Relaxed structures: Pt2SSe3

Hydrostatic pressure was applied to Pt2SSe3. The atoms and the lattice relaxed at each pressure.

Pt2SSe3 (Cm), relaxed in rVV10:
{"group": "Cm", "cell": {"a": 12.194, "b": 3.774, "c": 6.531, "beta": 122.35}, "sites": [["Pt", "2a", 0.4975, 0.5, 0.9937], ["Pt", "2a", 0.4983, 0, 0.5023], ["S", "2a", 0.3819, 0, 0.714], ["Se", "2a", 0.1239, 0.5, 0.2916], ["Se", "2a", 0.1309, 0, 0.7963], ["Se", "2a", 0.3676, 0.5, 0.202]]}

Pt2SSe3 (Cm), relaxed in HSE06+D3(BJ):
{"group": "Cm", "cell": {"a": 11.482, "b": 3.669, "c": 6.354, "beta": 123.59}, "sites": [["Pt", "2a", 0.4974, 0.5, 0.9937], ["Pt", "2a", 0.4982, 0, 0.5021], ["S", "2a", 0.377, 0, 0.7093], ["Se", "2a", 0.1286, 0.5, 0.2965], ["Se", "2a", 0.1351, 0, 0.8005], ["Se", "2a", 0.3638, 0.5, 0.1979]]}

Pt2SSe3 (Cm), at 2 GPa, relaxed in r2SCAN+D3(BJ):
{"group": "Cm", "cell": {"a": 11.733, "b": 3.685, "c": 6.378, "beta": 122.92}, "sites": [["Pt", "2a", 0.4976, 0.5, 0.9939], ["Pt", "2a", 0.4982, 0, 0.502], ["S", "2a", 0.379, 0, 0.7114], ["Se", "2a", 0.1267, 0.5, 0.2946], ["Se", "2a", 0.1331, 0, 0.7985], ["Se", "2a", 0.3655, 0.5, 0.1996]]}

Pt2SSe3 (Cm), at 2 GPa, relaxed in rVV10:
{"group": "Cm", "cell": {"a": 11.874, "b": 3.765, "c": 6.516, "beta": 123.24}, "sites": [["Pt", "2a", 0.4973, 0.5, 0.9934], ["Pt", "2a", 0.4982, 0, 0.5024], ["S", "2a", 0.3776, 0, 0.7098], ["Se", "2a", 0.1281, 0.5, 0.2959], ["Se", "2a", 0.1349, 0, 0.8003], ["Se", "2a", 0.3639, 0.5, 0.1983]]}

Pt2SSe3 (Cm), at 2 GPa, relaxed in HSE06+D3(BJ):
{"group": "Cm", "cell": {"a": 11.24, "b": 3.662, "c": 6.346, "beta": 124.26}, "sites": [["Pt", "2a", 0.4972, 0.5, 0.9934], ["Pt", "2a", 0.4982, 0, 0.5022], ["S", "2a", 0.3736, 0, 0.7063], ["Se", "2a", 0.1318, 0.5, 0.2994], ["Se", "2a", 0.1381, 0, 0.803], ["Se", "2a", 0.3611, 0.5, 0.1956]]}

Pt2SSe3 (Cm), at 4 GPa, relaxed in r2SCAN+D3(BJ):
{"group": "Cm", "cell": {"a": 11.464, "b": 3.681, "c": 6.37, "beta": 123.74}, "sites": [["Pt", "2a", 0.0019, 0.5, 0.5058], ["Pt", "2a", 0.0026, 0, 0.9989], ["S", "2a", 0.1246, 0.5, 0.9569], ["Se", "2a", 0.1377, 0, 0.4718], ["Se", "2a", 0.3634, 0.5, 0.5288], ["Se", "2a", 0.3698, 0, 0.0378]]}

Pt2SSe3 (Cm), at 4 GPa, relaxed in rVV10:
{"group": "Cm", "cell": {"a": 11.666, "b": 3.755, "c": 6.498, "beta": 123.82}, "sites": [["Pt", "2a", 0.4972, 0.5, 0.9933], ["Pt", "2a", 0.4982, 0, 0.5024], ["S", "2a", 0.3747, 0, 0.7069], ["Se", "2a", 0.1309, 0.5, 0.2988], ["Se", "2a", 0.1374, 0, 0.8027], ["Se", "2a", 0.3616, 0.5, 0.196]]}

Pt2SSe3 (Cm), at 4 GPa, relaxed in HSE06+D3(BJ):
{"group": "Cm", "cell": {"a": 11.089, "b": 3.653, "c": 6.334, "beta": 124.72}, "sites": [["Pt", "2a", 0.4971, 0.5, 0.9933], ["Pt", "2a", 0.4981, 0, 0.5022], ["S", "2a", 0.3713, 0, 0.704], ["Se", "2a", 0.134, 0.5, 0.3018], ["Se", "2a", 0.14, 0, 0.8049], ["Se", "2a", 0.3594, 0.5, 0.1939]]}

Pt2SSe3 (Cm), at 6 GPa, relaxed in r2SCAN+D3(BJ):
{"group": "Cm", "cell": {"a": 11.291, "b": 3.674, "c": 6.357, "beta": 124.26}, "sites": [["Pt", "2a", 0.0019, 0.5, 0.5059], ["Pt", "2a", 0.0028, 0, 0.999], ["S", "2a", 0.1272, 0.5, 0.9595], ["Se", "2a", 0.1397, 0, 0.4739], ["Se", "2a", 0.3612, 0.5, 0.5264], ["Se", "2a", 0.3673, 0, 0.0354]]}

Pt2SSe3 (Cm), at 6 GPa, relaxed in rVV10:
{"group": "Cm", "cell": {"a": 11.511, "b": 3.744, "c": 6.479, "beta": 124.23}, "sites": [["Pt", "2a", 0.4971, 0.5, 0.9932], ["Pt", "2a", 0.4982, 0, 0.5024], ["S", "2a", 0.3725, 0, 0.7047], ["Se", "2a", 0.133, 0.5, 0.301], ["Se", "2a", 0.1393, 0, 0.8044], ["Se", "2a", 0.36, 0.5, 0.1943]]}

Pt2SSe3 (Cm), at 6 GPa, relaxed in HSE06+D3(BJ):
{"group": "Cm", "cell": {"a": 10.97, "b": 3.644, "c": 6.322, "beta": 125.09}, "sites": [["Pt", "2a", 0.497, 0.5, 0.9931], ["Pt", "2a", 0.4981, 0, 0.5022], ["S", "2a", 0.3696, 0, 0.7021], ["Se", "2a", 0.1357, 0.5, 0.3037], ["Se", "2a", 0.1415, 0, 0.8063], ["Se", "2a", 0.3582, 0.5, 0.1925]]}
